Tetragonal SrCdPb2S6 from first principles

SrCdPb2S6 was derived from SrCaSn2O6 (I-42m; itself made from SrTiO3 by substitution) by replacing Sn by Pb, then replacing O by S, then replacing Ca by Cd.

Method
PBEsol: plane-wave DFT (VASP), gave the structure
SevenNet-l3i5: machine-learned potential, relaxed for itself

Computing times, on virtual CPUs of a shared server
Method | k-points | One run
PBEsol (VASP) | 6×6×6 | 2.8 min on 2 CPUs
SevenNet-l3i5 | n/a | under 1 s on 1 CPU
One run is the wall time to compute the 10-atom cell from scratch, at fixed geometry with those k-points, plus any analysis of its bands, orbitals and charges, which differs between methods.

A machine-learned potential finds that this structure, once disturbed, distorts and gains at least 243 meV per atom. The density of states is a broadened average over interpolated bands, and can be 20% or more from the value at the Fermi level itself. The formation energy's elemental references include the S8 molecule.

Structure
{"space_group": "I-42m (No. 121)", "abc_angstrom": [6.8, 6.8, 11.407], "angles": [90, 90, 90], "sites": [["S", "8i", 0.1076, 0.1076, 0.7501], ["S", "4c", 0, 0.5, 0], ["Cd", "2a", 0, 0, 0], ["Sr", "2b", 0, 0, 0.5], ["Pb", "4d", 0, 0.5, 0.25]]}

Properties
Formation energy (eV/atom): PBEsol gives −0.426, SevenNet-l3i5 gives −0.438
Volume per atom (Å³): PBEsol gives 26.37, SevenNet-l3i5 gives 28.05
Density of states at E_F (states/eV per atom): PBEsol gives 0.20

It has no band gap in PBEsol.

Stability
At 0 K, SevenNet-l3i5 finds it unstable, with imaginary vibration at the zone centre (down to 149i cm⁻¹).